Sr4Li3AgAs4 (Imm2)

This crystal was modelled from BaAgP (P63/mmc) by replacing 75% of the Ag by Li in an ordered pattern, then replacing P by As, then replacing Ba by Sr.

The geometry is from PBEsol (our DFT code, 420 eV cutoff) under symmetry constraints. Single-point runs followed with the hybrid HSE06 (VASP) and the hybrid RS-DDH+SOC (our DFT code). Values from the machine-learned potential PET-MAD-S 1.6 follow a separate relaxation.

Computing times, on virtual CPUs of a shared AMD EPYC server
Method | k-points | One run
PBEsol (our DFT code) | 6×6×6 | 2 min on 1 CPU
r2SCAN (our DFT code) | 6×6×6 | 93 s on 1 CPU
MS1 (VASP) | 6×6×6 | not given
HSE06 (VASP) | 3×3×3 | not given
RS-DDH+SOC (our DFT code) | 3×3×3 | 2.6 min on 6 CPUs
PET-MAD-S 1.6 | n/a | under 1 s on 1 CPU
One run is the wall time to compute the 12-atom cell from scratch, at fixed geometry with those k-points, plus any analysis of its bands, orbitals and charges, which differs between methods. One run of RS-DDH+SOC (our DFT code) leaves out the run for its permittivity.

RS-DDH is a range-separated dielectric-dependent hybrid on PBE, with a quarter of exact exchange within the Thomas-Fermi range and a share 1/ε∞ beyond it. By the cell's electronic permittivity in r2SCAN, 1/ε∞ is 12.0%.

Orthorhombic, Imm2 (No. 44), with a = 4.464 Å, b = 16.211 Å, c = 7.721 Å
As 2b (1/2, 0, 0.174), 2a (0, 0, 0.659), 4d (0, 0.2482, 0.333)
Li 4d (0, 0.2528, 0.667), 2a (0, 0, 0.330)
Ag 2b (0, 1/2, 0.335)
Sr 4d (0, 0.1245, 0.997), 4d (0, 0.3734, 0.003)

At 0 K, PBEsol finds no imaginary vibration at the zone centre.

Property | Method and value
Band gap (eV) | PBEsol gives 0.74, HSE06 gives 1.46, RS-DDH+SOC gives 1.38
Formation energy (eV/atom) | PBEsol gives −0.979, PET-MAD-S 1.6 gives −1.153
Volume per atom (Å³) | PBEsol gives 23.28, PET-MAD-S 1.6 gives 24.05
Bulk modulus (GPa) | PBEsol gives 46, PET-MAD-S 1.6 gives 45
Harmonic-mean hole mass (m_e) | PBEsol gives 0.22
Shear modulus (GPa) | PBEsol gives 35, PET-MAD-S 1.6 gives 35
Debye temperature from elasticity (K) | PBEsol gives 318, PET-MAD-S 1.6 gives 320

In PBEsol the gap is indirect; the valence edge is mainly As p.